Relaxed structures: Ag3Pb3AuSb

In Ag3Pb3AuSb, a fraction x of the Sb atoms was replaced by Bi. Every composition used one cell of 16 atoms with 2 of these sites, and the atoms and the lattice relaxed.

Ag3Pb3AuSb (Pmm2), relaxed in PBEsol:
{"group": "Pmm2", "cell": {"a": 4.566, "b": 9.005, "c": 4.632}, "sites": [["Ag", "1c", 0.5, 0, 0.7571], ["Ag", "2g", 0, 0.181, 0.8467], ["Au", "1a", 0, 0, 0.3571], ["Pb", "1b", 0, 0.5, 0.0536], ["Pb", "2h", 0.5, 0.2122, 0.2665], ["Sb", "1d", 0.5, 0.5, 0.6058]]}

Ag3Pb3AuBi (Pmm2), relaxed in PBEsol:
{"group": "Pmm2", "cell": {"a": 4.643, "b": 8.61, "c": 4.719}, "sites": [["Ag", "1c", 0.5, 0, 0.7296], ["Ag", "2g", 0, 0.1909, 0.8081], ["Au", "1a", 0, 0, 0.3206], ["Bi", "1d", 0.5, 0.5, 0.6878], ["Pb", "1b", 0, 0.5, 0.1747], ["Pb", "2h", 0.5, 0.2134, 0.2355]]}
